Relaxed structures: BaPt3

In BaPt3, one Ba atom in 8 was replaced by Sr or La. All runs used one cell of 32 atoms, in which the atoms and the lattice relaxed.

BaPt3 (R-3m), relaxed in PBEsol:
{"group": "R-3m", "cell": {"a": 4.546, "c": 16.119}, "sites": [["Ba", "3a", 0, 0, 0], ["Pt", "3b", 0, 0, 0.5], ["Pt", "6c", 0, 0, 0.1826]]}

Sr substituting for Ba in BaPt3 (R-3m), 1 in 8, relaxed in r2SCAN:
{"group": "R-3m", "cell": {"a": 9.142, "c": 32.409}, "sites": [["Ba", "3b", 0, 0, 0.5], ["Ba", "9d", 0, 0.5, 0.5], ["Ba", "9e", 0, 0.5, 0], ["Pt", "6c", 0, 0, 0.0891], ["Pt", "6c", 0, 0, 0.2492], ["Pt", "6c", 0, 0, 0.4086], ["Pt", "18h", 0.0001, 0.5, 0.4081], ["Pt", "18h", 0.0001, 0.5001, 0.0914], ["Pt", "18h", 0.0003, 0.5001, 0.749], ["Sr", "3a", 0, 0, 0]]}

Sr substituting for Ba in BaPt3 (R-3m), 1 in 8, relaxed in PBEsol:
{"group": "R-3m", "cell": {"a": 9.083, "c": 32.064}, "sites": [["Ba", "3b", 0, 0, 0.5], ["Ba", "9d", 0, 0.5, 0.5], ["Ba", "9e", 0, 0.5, 0], ["Pt", "6c", 0, 0, 0.0895], ["Pt", "6c", 0, 0, 0.2491], ["Pt", "6c", 0, 0, 0.4084], ["Pt", "18h", 0.0001, 0.5001, 0.0916], ["Pt", "18h", 0.0001, 0.5001, 0.4079], ["Pt", "18h", 0.0002, 0.5001, 0.7491], ["Sr", "3a", 0, 0, 0]]}

La substituting for Ba in BaPt3 (R-3m), 1 in 8, relaxed in r2SCAN:
32
Lattice="9.164 -0.0014 -0.0226 -4.5808 -7.9326 -0.0324 0.0258 5.2295 -10.6914" pbc="T T T"
Ba 2.44 1.163 -10.705
Ba -2.168 1.285 -10.701
La 0.499 5.131 -10.689
Ba 4.837 5.213 -10.691
Pt -2.33 -1.296 -8.4
Pt -0.052 2.653 -8.345
Pt 4.54 2.657 -8.289
Pt 2.232 -1.3 -8.246
Pt 2.251 3.976 -8.206
Pt 4.535 0.014 -8.064
Pt 2.243 -3.954 -8.047
Pt 4.515 -2.624 -8.024
Pt -0.047 0.015 -7.984
Pt -0.068 -2.632 -7.786
Pt 6.819 1.336 -7.774
Pt 2.236 1.352 -7.763
Ba -0.011 -5.31 -5.376
Ba 4.529 -5.304 -5.404
Ba 6.823 -1.33 -5.425
Ba 2.245 -1.342 -5.295
Pt -2.307 -4.025 -2.957
Pt 2.269 -4.012 -2.962
Pt 4.55 -0.048 -2.94
Pt 4.569 -2.697 -2.738
Pt -0.032 -0.049 -2.726
Pt 6.856 1.272 -2.69
Pt -0.014 -2.696 -2.61
Pt -2.3 -6.659 -2.54
Pt 6.85 -1.38 -2.46
Pt -0.008 -5.34 -2.429
Pt 4.567 -5.334 -2.416
Pt 2.292 -1.386 -2.297

La substituting for Ba in BaPt3 (R-3m), 1 in 8, relaxed in PBEsol:
32
Lattice="9.105 -0.0016 -0.0296 -4.5511 -7.8814 -0.0418 0.034 5.1777 -10.5721" pbc="T T T"
Ba 2.455 1.127 -10.595
Ba -2.125 1.252 -10.585
Ba 4.836 5.154 -10.576
Pt -2.32 -1.287 -8.318
Pt -0.057 2.636 -8.259
Pt 2.212 -1.292 -8.157
Pt 4.507 2.638 -8.205
Pt 2.234 3.949 -8.13
Pt 2.225 -3.93 -7.958
Pt 4.502 0.013 -7.971
Pt 4.483 -2.608 -7.946
Pt -0.051 0.014 -7.901
Pt -0.073 -2.615 -7.71
Pt 2.216 1.344 -7.683
Pt 6.771 1.326 -7.692
Ba 4.5 -5.278 -5.363
Ba 6.784 -1.329 -5.382
Ba 0 -5.286 -5.327
Ba 2.236 -1.342 -5.237
Pt -2.288 -4.015 -2.931
Pt 2.258 -4 -2.944
Pt 4.523 -0.063 -2.916
Pt 4.545 -2.695 -2.714
Pt -0.027 -0.063 -2.718
Pt 6.816 1.25 -2.679
Pt -0.009 -2.693 -2.586
Pt -2.28 -6.631 -2.511
Pt -0.002 -5.321 -2.406
Pt 4.542 -5.316 -2.402
Pt 6.81 -1.386 -2.446
Pt 2.282 -1.393 -2.271
La 0.507 -0.111 -0.003
